Relaxed structures: Zn2AsBr

A second layer was laid on a sheet of Zn2AsBr, in different stackings. The atoms and the in-plane lattice relaxed, and the threefold axis kept the layers from sliding.

A sheet of Zn2AsBr, relaxed in PBE+D3(BJ) (VASP):
4
Lattice="4.1215 0 0 -2.0607 3.5693 0 0 0 16.7134" pbc="T T F"
Br 2.061 1.19 6.533
Zn 0 2.38 7.776
Zn 0 0 10.132
As 0 2.38 10.139

A sheet of Zn2AsBr, two layers, parallel, Br over As, relaxed in PBE+D3(BJ) (VASP):
8
Lattice="4.1164 0 0 -2.0582 3.5649 0 0 0 23.9083" pbc="T T F"
Br 2.058 1.188 6.509
Zn 0 2.377 7.744
As 0 2.377 10.113
Zn 0 0 10.157
Br 0 2.377 13.79
Zn 0 0 15.019
As 0 0 17.385
Zn 2.058 1.188 17.39

A sheet of Zn2AsBr, two layers, parallel, Br over Zn, relaxed in PBE+D3(BJ) (VASP):
8
Lattice="4.122 0 0 -2.061 3.5698 0 0 0 23.9083" pbc="T T F"
Br 2.061 1.19 6.729
Zn 0 2.38 7.956
As 0 2.38 10.317
Zn 0 0 10.424
Br 0 0 13.569
Zn 2.061 1.19 14.793
As 2.061 1.19 17.158
Zn 0 2.38 17.162

A sheet of Zn2AsBr, two layers, turned 180°, Br over As, relaxed in PBE+D3(BJ) (VASP):
8
Lattice="4.1166 0 0 -2.0583 3.5651 0 0 0 23.9083" pbc="T T F"
Br 2.058 1.188 6.511
Zn 0 2.377 7.746
As 0 2.377 10.114
Zn 0 0 10.162
Br 0 2.377 13.788
Zn 2.058 1.188 15.016
Zn 0 0 17.387
As 2.058 1.188 17.383

A sheet of Zn2AsBr, two layers, turned 180°, Br over Br, relaxed in PBE+D3(BJ) (VASP):
8
Lattice="4.1183 0 0 -2.0592 3.5666 0 0 0 23.2083" pbc="T T F"
Br 2.059 1.189 6.424
Zn 0 2.378 7.657
Zn 0 0 10.049
As 0 2.378 10.025
Br 2.059 1.189 13.185
Zn 0 0 14.408
As 0 0 16.776
Zn 0 2.378 16.783
